Relaxed structures: ZnV2O6

In ZnV2O6, every Zn atom was replaced by Mg, Cu or Cd. Each began in the structure of ZnV2O6, and the atoms and the lattice relaxed within its symmetry.

ZnV2O6 (C2), relaxed in PBE (CP2K):
{"group": "C2", "cell": {"a": 10.131, "b": 3.655, "c": 6.86, "beta": 94.02}, "sites": [["O", "4c", 0.0901, 0.9958, 0.782], ["O", "4c", 0.1424, 0.5028, 0.1393], ["O", "4c", 0.2458, 0.4998, 0.6043], ["V", "4c", 0.2362, 0.0008, 0.684], ["Zn", "2a", 0, 0.7936, 0]]}

MgV2O6 (C2/m), relaxed in PBE (CP2K):
{"group": "C2/m", "cell": {"a": 10.022, "b": 3.509, "c": 7.095, "beta": 98.55}, "sites": [["Mg", "2a", 0, 0, 0], ["O", "4i", 0.1123, 0, 0.7771], ["O", "4i", 0.1157, 0.5, 0.127], ["O", "4i", 0.2229, 0, 0.3936], ["V", "4i", 0.2451, 0.5, 0.3106]]}

CuV2O6 (C2/m), spin-polarized, not the ground state, unstable to distortion according to a learned potential, relaxed in PBEsol (VASP):
{"group": "C2/m", "cell": {"a": 9.182, "b": 3.51, "c": 6.394, "beta": 111.33}, "sites": [["Cu", "2a", 0, 0, 0], ["O", "4i", 0.0281, 0, 0.7241], ["O", "4i", 0.1551, 0.5, 0.1053], ["O", "4i", 0.193, 0.5, 0.5677], ["V", "4i", 0.191, 0, 0.655]]}

CdV2O6 (C2/m), relaxed in PBEsol (VASP):
{"group": "C2/m", "cell": {"a": 10.06, "b": 3.578, "c": 7.116, "beta": 101.85}, "sites": [["Cd", "2a", 0, 0, 0], ["O", "4i", 0.094, 0, 0.7431], ["O", "4i", 0.1335, 0.5, 0.127], ["O", "4i", 0.2429, 0, 0.3958], ["V", "4i", 0.2401, 0, 0.6759]]}

CdV2O6 (C2/m), relaxed in PBE (CP2K):
{"group": "C2/m", "cell": {"a": 10.365, "b": 3.617, "c": 7.24, "beta": 101.21}, "sites": [["Cd", "2a", 0, 0, 0], ["O", "4i", 0.1046, 0, 0.7499], ["O", "4i", 0.1292, 0.5, 0.1339], ["O", "4i", 0.2385, 0, 0.396], ["V", "4i", 0.2447, 0, 0.6766]]}

CdV2O6 (C2/m), held on the lattice of ZnV2O6, relaxed in PBEsol (VASP):
{"group": "C2/m", "cell": {"a": 9.775, "b": 3.598, "c": 6.737, "beta": 97.6}, "sites": [["Cd", "2a", 0, 0, 0], ["O", "4i", 0.0801, 0, 0.7243], ["O", "4i", 0.1457, 0.5, 0.1098], ["O", "4i", 0.2355, 0, 0.3879], ["V", "4i", 0.2405, 0, 0.6792]]}

CdV2O6 (C2/m), held on the lattice of ZnV2O6, relaxed in PBE (CP2K):
{"group": "C2/m", "cell": {"a": 10.134, "b": 3.655, "c": 6.86, "beta": 93.97}, "sites": [["Cd", "2a", 0, 0, 0], ["O", "4i", 0.0946, 0, 0.7364], ["O", "4i", 0.141, 0.5, 0.1235], ["O", "4i", 0.2289, 0, 0.3898], ["V", "4i", 0.2494, 0, 0.6792]]}
